Relaxed structures: KCdCO3F

Hydrostatic pressure was applied to KCdCO3F. The atoms and the lattice relaxed at each pressure.

KCdCO3F (P-6m2), unstable to distortion according to a learned potential, relaxed in PBEsol (VASP):
{"group": "P-6m2", "cell": {"a": 5.046, "c": 4.429}, "sites": [["C", "1b", 0, 0, 0.5], ["Cd", "1d", "1/3", "2/3", 0.5], ["F", "1c", "1/3", "2/3", 0], ["K", "1e", "2/3", "1/3", 0], ["O", "3k", 0.2956, 0.1478, 0.5]]}

KCdCO3F (P-6m2), at 1.5 GPa, relaxed in r2SCAN (VASP):
{"group": "P-6m2", "cell": {"a": 5.019, "c": 4.405}, "sites": [["C", "1b", 0, 0, 0.5], ["Cd", "1d", "1/3", "2/3", 0.5], ["F", "1c", "1/3", "2/3", 0], ["K", "1e", "2/3", "1/3", 0], ["O", "3k", 0.2961, 0.1481, 0.5]]}

KCdCO3F (P-6m2), at 1.5 GPa, relaxed in PBEsol (VASP):
{"group": "P-6m2", "cell": {"a": 5.011, "c": 4.397}, "sites": [["C", "1b", 0, 0, 0.5], ["Cd", "1d", "1/3", "2/3", 0.5], ["F", "1c", "1/3", "2/3", 0], ["K", "1e", "2/3", "1/3", 0], ["O", "3k", 0.2973, 0.1487, 0.5]]}

KCdCO3F (P-6m2), at 3 GPa, relaxed in r2SCAN (VASP):
{"group": "P-6m2", "cell": {"a": 4.988, "c": 4.378}, "sites": [["C", "1b", 0, 0, 0.5], ["Cd", "1d", "1/3", "2/3", 0.5], ["F", "1c", "1/3", "2/3", 0], ["K", "1e", "2/3", "1/3", 0], ["O", "3k", 0.2976, 0.1488, 0.5]]}

KCdCO3F (P-6m2), at 3 GPa, relaxed in PBEsol (VASP):
{"group": "P-6m2", "cell": {"a": 4.979, "c": 4.368}, "sites": [["C", "1b", 0, 0, 0.5], ["Cd", "1d", "1/3", "2/3", 0.5], ["F", "1c", "1/3", "2/3", 0], ["K", "1e", "2/3", "1/3", 0], ["O", "3k", 0.2989, 0.1494, 0.5]]}

KCdCO3F (P-6m2), at 6 GPa, relaxed in r2SCAN (VASP):
{"group": "P-6m2", "cell": {"a": 4.935, "c": 4.33}, "sites": [["C", "1b", 0, 0, 0.5], ["Cd", "1d", "1/3", "2/3", 0.5], ["F", "1c", "1/3", "2/3", 0], ["K", "1e", "2/3", "1/3", 0], ["O", "3k", 0.3002, 0.1501, 0.5]]}

KCdCO3F (P-6m2), at 6 GPa, relaxed in PBEsol (VASP):
{"group": "P-6m2", "cell": {"a": 4.924, "c": 4.318}, "sites": [["C", "1b", 0, 0, 0.5], ["Cd", "1d", "1/3", "2/3", 0.5], ["F", "1c", "1/3", "2/3", 0], ["K", "1e", "2/3", "1/3", 0], ["O", "3k", 0.3016, 0.1508, 0.5]]}
